Relaxed structures: GaAl7N7As

One point defect at a time was put into GaAl7N7As: N vacancy (site 1 of 7); Al vacancy (site 1 of 7); Al interstitial. The perfect cell has 32 atoms. Its lattice was held, and the atoms relaxed.

GaAl7N7As (Pm), relaxed in r2SCAN (VASP):
{"group": "Pm", "cell": {"a": 5.164, "b": 3.216, "c": 11.244, "beta": 90.36}, "sites": [["Al", "1a", 0.4911, 0, 0.4156], ["Al", "1a", 0.5936, 0, 0.9158], ["Al", "1a", 0.982, 0, 0.1177], ["Al", "1b", 0.4892, 0.5, 0.1733], ["Al", "1b", 0.4911, 0.5, 0.6602], ["Al", "1b", 0.9832, 0.5, 0.8003], ["Al", "1b", 0.9904, 0.5, 0.3409], ["As", "1a", 0.1357, 0, 0.9247], ["Ga", "1a", 0.9876, 0, 0.5727], ["N", "1a", 0.1159, 0, 0.4113], ["N", "1a", 0.6029, 0, 0.5791], ["N", "1a", 0.6182, 0, 0.0971], ["N", "1b", 0.1151, 0.5, 0.1848], ["N", "1b", 0.1222, 0.5, 0.65], ["N", "1b", 0.6144, 0.5, 0.3379], ["N", "1b", 0.6272, 0.5, 0.8187]]}

GaAl7N7As (Pm), relaxed in PBEsol (VASP):
{"group": "Pm", "cell": {"a": 5.174, "b": 3.216, "c": 11.271, "beta": 90.41}, "sites": [["Al", "1a", 0.4906, 0, 0.4155], ["Al", "1a", 0.5972, 0, 0.9163], ["Al", "1a", 0.9803, 0, 0.1189], ["Al", "1b", 0.488, 0.5, 0.1732], ["Al", "1b", 0.4917, 0.5, 0.6599], ["Al", "1b", 0.9831, 0.5, 0.7988], ["Al", "1b", 0.9892, 0.5, 0.3414], ["As", "1a", 0.1377, 0, 0.9256], ["Ga", "1a", 0.9876, 0, 0.5724], ["N", "1a", 0.1153, 0, 0.4117], ["N", "1a", 0.6045, 0, 0.579], ["N", "1a", 0.6169, 0, 0.0967], ["N", "1b", 0.1147, 0.5, 0.1852], ["N", "1b", 0.1228, 0.5, 0.6488], ["N", "1b", 0.6136, 0.5, 0.3376], ["N", "1b", 0.6266, 0.5, 0.8189]]}

A neutral N vacancy (site 1 of 7) in GaAl7N7As (Pm), 32-atom cell, relaxed in r2SCAN (VASP):
31
Lattice="-5.1636 3.2165 -0.0162 5.1636 3.2165 0.0162 -0.0351 -3.2165 -11.2438" pbc="T T T"
N -3.246 -0.01 -10.188
N 1.918 0.01 -10.172
Al 0.04 0.03 -9.839
Al 0.04 3.186 -9.839
Al -2.611 1.608 -9.355
Al 2.582 1.608 -9.286
N -0.646 -1.608 -9.158
N -3.184 1.608 -7.476
Al 0.089 1.608 -7.506
Al 0.025 -1.608 -7.42
N 2.024 1.608 -7.422
Al -2.531 0.01 -6.592
N -0.598 0.024 -6.639
Al 2.632 -0.01 -6.576
N -0.598 3.193 -6.639
Ga 0.058 0.013 -4.814
Ga 0.058 3.204 -4.814
N 2.044 -0.004 -4.734
N 2.044 3.22 -4.734
N -0.64 1.608 -3.914
N -0.641 4.825 -3.948
Al -2.548 1.608 -3.831
Al 2.615 1.608 -3.823
Al 0.072 4.825 -2.252
Al 0.076 1.608 -2.219
N -3.253 1.608 -2.05
N 1.912 1.608 -2.034
Al -3.08 3.214 -0.954
Al 2.084 3.219 -0.938
As -0.715 3.233 -0.795
As 4.449 3.2 -0.778

A neutral N vacancy (site 1 of 7) in GaAl7N7As (Pm), 32-atom cell, relaxed in PBEsol (VASP):
31
Lattice="-5.174 3.2156 -0.0184 5.174 3.2156 0.0184 -0.0399 -3.2156 -11.2707" pbc="T T T"
N -3.268 -0.018 -10.223
N 1.906 0.018 -10.204
Al 0.03 0.065 -9.822
Al 0.03 3.15 -9.822
Al -2.61 1.608 -9.396
Al 2.588 1.608 -9.308
N -0.651 -1.608 -9.181
N -3.185 1.608 -7.502
Al 0.115 1.608 -7.51
Al 0.033 -1.608 -7.439
N 2.049 1.608 -7.43
N -0.589 0.026 -6.652
N -0.589 3.189 -6.652
Al -2.526 0.014 -6.611
Al 2.648 -0.014 -6.593
Ga 0.064 0.011 -4.835
Ga 0.064 3.204 -4.835
N 2.043 -0.005 -4.745
N 2.043 3.221 -4.745
N -0.645 4.823 -3.977
N -0.644 1.608 -3.947
Al -2.556 1.608 -3.844
Al 2.618 1.608 -3.837
Al 0.074 1.608 -2.254
Al 0.068 4.823 -2.28
N -3.263 1.608 -2.054
N 1.914 1.608 -2.038
Al -3.118 3.212 -0.946
Al 2.056 3.219 -0.928
As -0.737 3.231 -0.777
As 4.437 3.2 -0.758

A neutral Al vacancy (site 1 of 7) in GaAl7N7As (Pm), 32-atom cell, spin-polarized, relaxed in r2SCAN (VASP):
31
Lattice="-5.1636 3.2165 -0.0162 5.1636 3.2165 0.0162 -0.0351 -3.2165 -11.2438" pbc="T T T"
N -3.275 -0.243 -10.356
N 1.888 0.243 -10.34
Al 0.122 -0.035 -9.846
Al 0.122 3.252 -9.846
Al 2.623 1.608 -9.253
N -0.315 1.608 -9.156
N -0.599 -1.608 -9.145
Al 0.036 -1.608 -7.357
Al 0.061 1.608 -7.365
N 2.006 1.608 -7.405
N -3.298 1.608 -7.188
Al -2.569 0.03 -6.581
N -0.644 0.018 -6.612
Al 2.594 -0.03 -6.565
N -0.644 3.198 -6.612
Ga 0.05 0.001 -4.836
Ga 0.05 3.215 -4.836
N 2.018 0.025 -4.688
N 2.018 3.192 -4.688
N -0.668 4.825 -3.955
Al -2.564 1.608 -3.895
N -0.666 1.608 -3.943
Al 2.598 1.608 -3.822
Al 0.075 1.608 -2.298
Al 0.109 4.825 -2.335
N -3.251 1.608 -2.108
N 1.885 1.608 -2.013
Al -3.1 3.179 -0.993
Al 2.064 3.254 -0.977
As -0.745 3.25 -0.798
As 4.419 3.183 -0.782

A neutral Al vacancy (site 1 of 7) in GaAl7N7As (Pm), 32-atom cell, spin-polarized, relaxed in PBEsol (VASP):
31
Lattice="-5.174 3.2156 -0.0184 5.174 3.2156 0.0184 -0.0399 -3.2156 -11.2707" pbc="T T T"
N -3.264 -0.227 -10.389
N 1.91 0.227 -10.371
Al 0.147 -0.021 -9.839
Al 0.147 3.237 -9.839
Al 2.63 1.608 -9.294
N -0.598 -1.608 -9.169
N -0.349 1.608 -9.171
Al 0.014 -1.608 -7.372
Al 0.047 1.608 -7.394
N 2.008 1.608 -7.43
N -3.322 1.608 -7.197
Al -2.58 0.022 -6.601
N -0.654 0.019 -6.619
Al 2.594 -0.022 -6.583
N -0.654 3.197 -6.619
Ga 0.048 0.002 -4.854
Ga 0.048 3.213 -4.854
N 2.01 0.025 -4.702
N 2.01 3.191 -4.702
N -0.671 1.608 -3.969
N -0.674 4.823 -3.982
Al -2.571 1.608 -3.913
Al 2.599 1.608 -3.831
Al 0.122 4.823 -2.365
Al 0.072 1.608 -2.316
N -3.241 1.608 -2.116
N 1.89 1.608 -2.02
Al -3.12 3.183 -0.986
Al 2.054 3.248 -0.968
As 4.427 3.167 -0.759
As -0.747 3.264 -0.778

A neutral Al interstitial in GaAl7N7As (Pm), 32-atom cell, relaxed in r2SCAN (VASP):
33
Lattice="-5.1636 3.2165 -0.0162 5.1636 3.2165 0.0162 -0.0351 -3.2165 -11.2438" pbc="T T T"
Al 1.804 -1.574 -10.998
Al -0.035 0.026 -9.786
N -3.313 0.162 -9.66
Al -0.023 3.238 -9.741
N 1.847 -0.103 -9.643
N -0.729 -1.582 -9.078
Al 2.524 1.634 -9.133
N -0.646 1.629 -9.027
Al -2.512 1.635 -8.801
Al 0.006 -1.582 -7.338
Al 0.062 1.623 -7.304
N 1.956 1.627 -7.31
N -3.249 1.625 -7.166
Al -2.556 -0.001 -6.559
N -0.639 0.024 -6.584
N -0.644 3.234 -6.606
Al 2.6 0.033 -6.538
Ga 0.052 0.032 -4.774
N 2.005 -0.002 -4.809
Ga 0.059 3.221 -4.815
N 2.013 3.222 -4.82
Al -2.581 1.608 -4.057
Al 2.632 1.609 -4.123
N -0.711 1.639 -3.968
N -0.66 4.832 -3.982
N 1.814 1.608 -2.571
N -3.321 1.543 -2.367
Al 0.007 1.758 -2.266
Al -0.012 4.73 -2.258
Al 2.271 3.131 -1.571
Al -3.17 3.234 -1.611
As 4.625 3.261 -0.785
As -0.991 3.271 -0.716

A neutral Al interstitial in GaAl7N7As (Pm), 32-atom cell, relaxed in PBEsol (VASP):
33
Lattice="-5.174 3.2156 -0.0184 5.174 3.2156 0.0184 -0.0399 -3.2156 -11.2707" pbc="T T T"
Al 1.844 -1.577 -11.029
Al 0.01 0.019 -9.813
Al 0.005 3.239 -9.758
N 1.899 -0.102 -9.673
N -3.291 0.158 -9.691
Al 2.56 1.635 -9.16
N -0.703 -1.579 -9.096
N -0.613 1.622 -9.05
Al -2.482 1.631 -8.82
Al 0.022 -1.581 -7.349
Al 0.081 1.62 -7.317
N 1.976 1.626 -7.335
N -3.244 1.622 -7.184
Al -2.55 -0.004 -6.576
N -0.632 0.025 -6.59
Al 2.613 0.034 -6.555
N -0.64 3.231 -6.621
Ga 0.041 0.033 -4.776
N 1.988 -0.001 -4.823
Ga 0.05 3.22 -4.828
N 1.998 3.218 -4.835
Al -2.604 1.607 -4.079
Al 2.619 1.608 -4.133
N -0.728 1.643 -3.981
N -0.681 4.83 -4.005
N 1.793 1.608 -2.571
N -3.369 1.535 -2.394
Al -0.027 1.792 -2.265
Al -0.063 4.703 -2.266
Al 2.257 3.142 -1.581
Al -3.241 3.217 -1.633
As 4.61 3.269 -0.775
As -1.089 3.283 -0.664
